Tetragonal TiMoRu3Co3 from first principles

The starting structure is that of TaCo3 (Pm-3m), with Ta replaced by equal parts of Ti and Mo and half of the Co replaced by Ru in one ordered arrangement.

Method
VASP relaxed the cell in PBEsol, with PBE PAW potentials (Ti_sv, Co, Mo_sv, Ru_pv), a 450 eV cutoff, Gaussian smearing of 0.1 eV. A copy was also relaxed with the machine-learned potential MACE-MPA-0.

Computing times, on virtual CPUs of a shared server
Method | k-points | One run
PBEsol (VASP) | 10×10×5 | 3.3 min on 1 CPU
revTPSS (VASP) | 10×10×5 | 6 min on 2 CPUs
MACE-MPA-0 | n/a | under 1 s on 1 CPU
One run is the wall time to compute the 8-atom cell from scratch, at fixed geometry with those k-points, plus any analysis of its bands, orbitals and charges, which differs between methods.

The density of states is a broadened average over interpolated bands, and can be 20% or more from the value at the Fermi level itself. The properties listed below are for a state with no moment on Co.

Structure
data_TiMoRu3Co3
_symmetry_space_group_name_H-M 'P-4m2'
_symmetry_Int_Tables_number 115
_cell_length_a 3.709
_cell_length_b 3.709
_cell_length_c 7.252
_cell_angle_alpha 90
_cell_angle_beta 90
_cell_angle_gamma 90
loop_
_atom_site_label
_atom_site_fract_x
_atom_site_fract_y
_atom_site_fract_z
Ti1 0 0 0
Co1 0.5 0.5 0
Co2 0.5 0 0.2476
Mo1 0 0 0.5
Ru1 0 0.5 0.2435
Ru2 0.5 0.5 0.5

Properties
Property | PBEsol | MACE-MPA-0
Formation energy (eV/atom) | −0.134 | −0.105
Volume per atom (Å³) | 12.47 | 13.15
Bulk modulus (GPa) | n/a | 227
Density of states at E_F (states/eV per atom) | 1.04 | n/a

It has no band gap in PBEsol, and the states at the Fermi level are mainly Co d and Ru d.

Stability
At 0 K, MACE-MPA-0 finds no imaginary vibration in a supercell of 32 atoms.